Relaxed structures from a DFT study of Ca on Si's site in SiO2 (P3221)

They can include metastable forms and reference structures, such as a clean host or a free molecule. Learned potentials proposed many of the starting structures, and made any amorphous part.

A periodic cell (CaO48Si23, charge -1, net moment 1 μB), relaxed in DD-RSH-CAM:
72
Lattice="-4.9196 -8.521 0 -9.8392 0 0 0 0 -10.8317" pbc="T T T"
Si -3.636 -6.284 -10.823
Si -6.167 -2.016 -10.753
O -9.567 -2.169 -10.392
O -11.991 -6.09 -10.244
O -7.041 -5.934 -10.089
O -4.762 -1.69 -10.071
O -2.295 -2.538 -9.873
O -9.47 -6.714 -9.754
O -7.189 -2.541 -9.654
O -4.601 -6.592 -9.602
Si -10.918 -6.535 -9.168
Si -8.706 -2.548 -9.093
Si -3.618 -2.159 -9.066
Si -6.008 -6.302 -8.9
O -11.437 -8.053 -8.771
O -9.127 -4.029 -8.579
O -6.472 -7.653 -8.215
O -4.072 -3.437 -8.247
O -3.34 -0.963 -8.067
O -10.92 -5.647 -7.857
O -5.951 -5.099 -7.856
O -9.029 -1.596 -7.94
Si -9.953 -4.486 -7.29
Si -2.415 -0.003 -7.209
Si -5.064 -3.985 -7.115
Ca -7.959 -0.083 -7.018
O -4.056 -6.848 -6.621
O -10.848 -3.384 -6.567
O -6.003 -2.823 -6.562
O -8.281 -7.565 -6.377
O -8.989 -5.094 -6.183
O -1.528 -0.848 -6.198
O -4.209 -4.473 -5.851
O -6.465 -0.42 -5.593
Si -10.89 -2.195 -5.5
Si -8.543 -6.38 -5.362
Si -3.776 -5.961 -5.399
Si -6.002 -1.847 -5.261
O -9.447 -1.927 -4.859
O -12.109 -5.992 -4.808
O -4.509 -1.844 -4.691
O -7.208 -6.004 -4.583
O -9.667 -6.824 -4.337
O -2.062 -2.569 -4.309
O -6.987 -2.545 -4.165
O -4.651 -6.411 -4.124
Si -11.1 -6.535 -3.706
Si -8.461 -2.28 -3.641
Si -3.471 -2.287 -3.599
Si -6.095 -6.368 -3.507
O -11.611 -7.787 -2.864
O -6.442 -7.791 -2.88
O -9.001 -3.596 -2.929
O -4.044 -3.568 -2.836
O -10.863 -5.397 -2.61
O -8.494 -1.088 -2.572
O -3.321 -1.107 -2.523
O -6.058 -5.257 -2.364
Si -9.965 -4.318 -1.892
Si -5.019 -4.212 -1.756
Si -7.601 -0.016 -1.803
Si -2.431 -0.006 -1.806
O -11.014 -3.286 -1.273
O -8.239 -7.431 -1.066
O -13.456 -7.489 -1.034
O -5.912 -3.129 -1.027
O -9.028 -4.98 -0.771
O -4.083 -4.941 -0.693
O -6.701 -0.722 -0.688
O -1.521 -0.735 -0.727
Si -11.031 -2.173 -0.133
Si -8.409 -6.24 -0.017

A periodic cell (CaO48Si23, charge -2), relaxed in DD-RSH-CAM:
72
Lattice="-4.9196 -8.521 0 -9.8392 0 0 0 0 -10.8317" pbc="T T T"
Si -13.402 -6.25 -10.806
Si -8.417 -6.244 -10.828
Si -6.187 -2.001 -10.73
O -11.93 -5.95 -10.292
O -9.584 -2.114 -10.322
O -7.024 -5.941 -10.1
O -4.758 -1.705 -10.09
O -2.306 -2.533 -9.863
O -9.467 -6.692 -9.752
O -4.57 -6.551 -9.606
O -7.207 -2.533 -9.634
Si -10.969 -6.673 -9.193
Si -3.631 -2.146 -9.064
Si -8.711 -2.523 -9.031
O -11.47 -8.09 -8.906
Si -5.984 -6.295 -8.916
O -9.144 -4.019 -8.584
O -6.454 -7.645 -8.224
O -4.084 -3.411 -8.223
O -3.332 -0.945 -8.082
O -10.941 -5.69 -7.896
O -5.953 -5.094 -7.863
O -8.996 -1.61 -7.839
Si -9.997 -4.536 -7.334
Ca -7.782 -0.003 -7.221
Si -2.398 0 -7.222
Si -5.078 -3.984 -7.106
O -4.068 -6.907 -6.613
O -10.871 -3.424 -6.58
O -6.02 -2.829 -6.546
O -8.252 -7.573 -6.364
O -9.007 -5.11 -6.215
O -1.538 -0.875 -6.217
O -4.229 -4.503 -5.854
Si -10.903 -2.224 -5.527
O -6.549 -0.429 -5.534
Si -8.551 -6.376 -5.378
Si -3.791 -6 -5.415
Si -6.048 -1.847 -5.247
O -12.127 -5.991 -4.808
O -9.488 -1.97 -4.838
O -4.545 -1.829 -4.689
O -7.226 -5.991 -4.579
O -9.677 -6.82 -4.352
O -2.103 -2.58 -4.341
O -4.666 -6.418 -4.127
O -7.01 -2.569 -4.149
Si -11.106 -6.523 -3.713
Si -8.483 -2.27 -3.636
Si -3.495 -2.277 -3.613
Si -6.107 -6.359 -3.51
O -11.607 -7.764 -2.857
O -6.445 -7.78 -2.876
O -8.999 -3.577 -2.895
O -4.076 -3.538 -2.825
O -10.858 -5.369 -2.632
O -8.512 -1.048 -2.598
O -3.315 -1.093 -2.545
O -6.069 -5.241 -2.376
Si -9.958 -4.318 -1.872
Si -7.604 0 -1.805
Si -2.434 0 -1.804
Si -5.037 -4.203 -1.74
O -10.993 -3.28 -1.239
O -8.235 -7.427 -1.064
O -13.429 -7.47 -1.014
O -5.938 -3.151 -0.982
O -9 -4.985 -0.785
O -6.692 -0.76 -0.752
O -4.081 -4.944 -0.715
O -1.528 -0.742 -0.731
Si -11.028 -2.166 -0.102

A periodic cell (CaO48Si23, charge -1, net moment 1 μB), relaxed in DD-RSH-CAM:
72
Lattice="-4.9196 -8.521 0 -9.8392 0 0 0 0 -10.8317" pbc="T T T"
Si -3.654 -6.286 -10.826
Si -6.164 -2.017 -10.76
O -9.559 -2.205 -10.429
O -12.021 -6.106 -10.217
O -7.087 -5.918 -10.067
O -4.758 -1.7 -10.076
O -2.29 -2.544 -9.877
O -9.515 -6.729 -9.765
O -7.186 -2.55 -9.665
O -4.647 -6.59 -9.633
Si -10.948 -6.545 -9.146
Si -8.707 -2.552 -9.115
Si -3.614 -2.167 -9.069
Si -6.032 -6.288 -8.899
O -11.462 -8.054 -8.7
O -9.115 -4.03 -8.581
O -6.485 -7.639 -8.207
O -4.066 -3.443 -8.245
O -3.333 -0.972 -8.068
O -9.059 -1.582 -7.987
O -10.922 -5.635 -7.854
O -5.959 -5.088 -7.853
Si -9.947 -4.479 -7.293
Si -2.422 -0.001 -7.21
Si -5.068 -3.979 -7.114
Ca -8.025 -0.118 -6.97
O -4.025 -6.805 -6.669
O -10.832 -3.372 -6.567
O -6.003 -2.809 -6.569
O -8.297 -7.571 -6.38
O -8.986 -5.089 -6.184
O -1.522 -0.835 -6.196
O -4.224 -4.455 -5.837
O -6.464 -0.413 -5.591
Si -10.883 -2.183 -5.502
Si -8.55 -6.381 -5.366
Si -3.774 -5.948 -5.419
Si -5.995 -1.839 -5.262
O -9.437 -1.903 -4.863
O -12.114 -5.992 -4.812
O -4.503 -1.834 -4.69
O -7.209 -6.015 -4.591
O -9.671 -6.821 -4.338
O -2.052 -2.554 -4.31
O -4.657 -6.442 -4.163
O -6.988 -2.54 -4.174
Si -11.106 -6.539 -3.711
Si -8.46 -2.281 -3.641
Si -3.464 -2.279 -3.601
Si -6.091 -6.376 -3.522
O -11.616 -7.793 -2.87
O -6.439 -7.789 -2.876
O -9.014 -3.599 -2.942
O -4.029 -3.567 -2.846
O -10.874 -5.4 -2.616
O -8.487 -1.097 -2.564
O -3.316 -1.104 -2.52
O -6.039 -5.255 -2.388
Si -9.98 -4.316 -1.901
Si -5.009 -4.207 -1.769
Si -7.602 -0.015 -1.8
Si -2.429 -0.001 -1.799
O -11.037 -3.281 -1.296
O -8.237 -7.426 -1.059
O -13.463 -7.482 -1.047
O -5.905 -3.119 -1.046
O -9.051 -4.982 -0.775
O -4.077 -4.937 -0.701
O -6.698 -0.713 -0.68
O -1.518 -0.733 -0.722
Si -11.033 -2.179 -0.144
Si -8.441 -6.24 -0.01

A periodic cell (CaO48Si23, charge +2), relaxed in DD-RSH-CAM:
72
Lattice="-4.9196 -8.521 0 -9.8392 0 0 0 0 -10.8317" pbc="T T T"
Si -3.813 -6.401 -10.824
Si -8.947 -6.453 -10.478
O -4.774 -1.954 -10.305
O -5.239 -6.715 -10.155
O -9.606 -1.667 -10.056
O -7.215 -2.76 -9.84
O -2.233 -2.29 -9.793
O -10.238 -6.969 -9.568
O -12.644 -6.098 -9.63
O -7.744 -6.222 -9.432
Si -3.678 -2.138 -9.18
Si -8.465 -2.181 -9.098
Si -6.255 -6.485 -8.956
Si -11.442 -6.297 -8.635
O -4.051 -3.419 -8.336
O -7.938 -0.775 -8.312
O -10.702 -4.972 -8.189
O -3.57 -0.884 -8.181
O -6.291 -7.84 -8.027
O -5.732 -5.355 -7.969
O -9.011 -3.026 -7.865
O -6.73 -0.944 -7.662
Si -4.899 -4.201 -7.264
Si -2.582 -0.083 -7.255
O -12.308 -6.751 -7.174
Si -9.836 -4.195 -7.13
O -5.889 -3.249 -6.465
Ca -9.313 -0.185 -6.539
O -8.378 -7.638 -6.373
O -8.855 -5.102 -6.286
O -7.032 -0.971 -6.298
O -1.635 -1.018 -6.313
O -3.852 -4.754 -6.193
O -10.908 -3.544 -6.152
Si -12.969 -6.091 -5.793
Si -8.405 -6.357 -5.416
Si -6.22 -2.151 -5.395
Si -1.35 -2.257 -5.303
O -4.428 -6.947 -5.035
O -6.903 -6.126 -4.924
O -11.865 -6.006 -4.69
O -9.784 -1.823 -4.64
O -4.949 -1.618 -4.605
O -7.339 -2.562 -4.363
O -2.516 -2.443 -4.299
O -9.415 -6.631 -4.216
Si -5.691 -6.456 -3.949
Si -10.854 -6.464 -3.535
Si -8.657 -2.24 -3.527
Si -3.778 -1.854 -3.52
O -5.184 -5.153 -3.206
O -11.392 -7.798 -2.843
O -6.274 -7.435 -2.806
O -3.369 -0.505 -2.8
O -8.968 -3.529 -2.656
O -8.492 -0.906 -2.693
O -10.809 -5.318 -2.445
O -4.123 -2.951 -2.441
Si -4.821 -4.272 -1.918
Si -7.339 -8.197 -1.817
Si -7.429 -0.073 -1.835
Si -9.945 -4.283 -1.612
O -6.048 -3.714 -1.048
O -10.853 -3.128 -1.029
O -6.596 -1.133 -1.005
O -13.136 -7.629 -0.853
O -3.909 -5.129 -0.94
O -1.54 -0.614 -0.87
O -8.329 -7.372 -0.836
O -9.282 -5.058 -0.377
Si -6.146 -2.389 -0.156
Si -1.145 -1.905 -0.042

A periodic cell (CaO48Si23, charge -1, net moment 1 μB), relaxed in HSE06:
72
Lattice="-4.9196 -8.521 0 -9.8392 0 0 0 0 -10.8317" pbc="T T T"
Si -13.363 -6.225 -10.789
Si -6.17 -1.971 -10.735
O -11.855 -6.009 -10.283
O -9.505 -2.044 -10.339
O -6.934 -5.951 -10.18
O -4.686 -1.712 -10.163
O -2.213 -2.529 -9.793
O -9.365 -6.739 -9.703
O -7.139 -2.554 -9.59
O -4.478 -6.625 -9.532
Si -10.886 -6.726 -9.153
Si -3.611 -2.188 -9.073
Si -8.678 -2.573 -9.033
Si -5.967 -6.36 -8.941
O -11.359 -8.174 -8.821
O -9.163 -4.082 -8.635
O -6.462 -7.752 -8.304
O -4.083 -3.524 -8.313
O -3.429 -1.02 -7.994
O -10.933 -5.747 -7.833
O -5.995 -5.182 -7.835
O -8.99 -1.719 -7.773
Ca -12.967 -8.411 -7.459
Si -10.016 -4.522 -7.326
Si -5.064 -4.054 -7.152
Si -2.461 0.001 -7.231
O -10.955 -3.393 -6.632
O -6.023 -2.845 -6.628
O -4.183 -6.909 -6.481
O -8.307 -7.484 -6.439
O -1.58 -0.811 -6.166
O -9.002 -4.987 -6.147
O -4.224 -4.46 -5.83
O -6.537 -0.416 -5.751
Si -10.944 -2.208 -5.539
Si -8.518 -6.305 -5.375
Si -3.777 -5.959 -5.329
Si -6.003 -1.924 -5.316
O -9.504 -1.928 -4.866
O -12.057 -5.953 -4.83
O -4.532 -1.755 -4.725
O -7.137 -5.953 -4.621
O -9.619 -6.806 -4.309
O -2.11 -2.614 -4.317
O -7.034 -2.404 -4.185
O -4.576 -6.371 -3.975
Si -11.077 -6.515 -3.685
Si -8.55 -2.261 -3.625
Si -3.515 -2.3 -3.596
Si -6.086 -6.382 -3.474
O -11.639 -7.857 -2.983
O -8.998 -3.652 -2.967
O -6.46 -7.855 -2.946
O -4.147 -3.595 -2.879
O -10.895 -5.426 -2.511
O -8.587 -1.082 -2.525
O -3.374 -1.137 -2.487
O -6.125 -5.304 -2.276
Si -12.548 -8.509 -1.813
Si -7.387 -8.517 -1.81
Si -9.962 -4.306 -1.847
Si -5.077 -4.214 -1.706
O -10.984 -3.2 -1.274
O -8.292 -7.368 -1.153
O -13.449 -7.39 -1.081
O -6.008 -3.098 -1.051
O -8.99 -4.903 -0.713
O -6.699 -0.676 -0.702
O -1.544 -0.659 -0.673
O -4.088 -4.864 -0.611
Si -10.985 -2.105 -0.087
Si -8.385 -6.222 -0.012
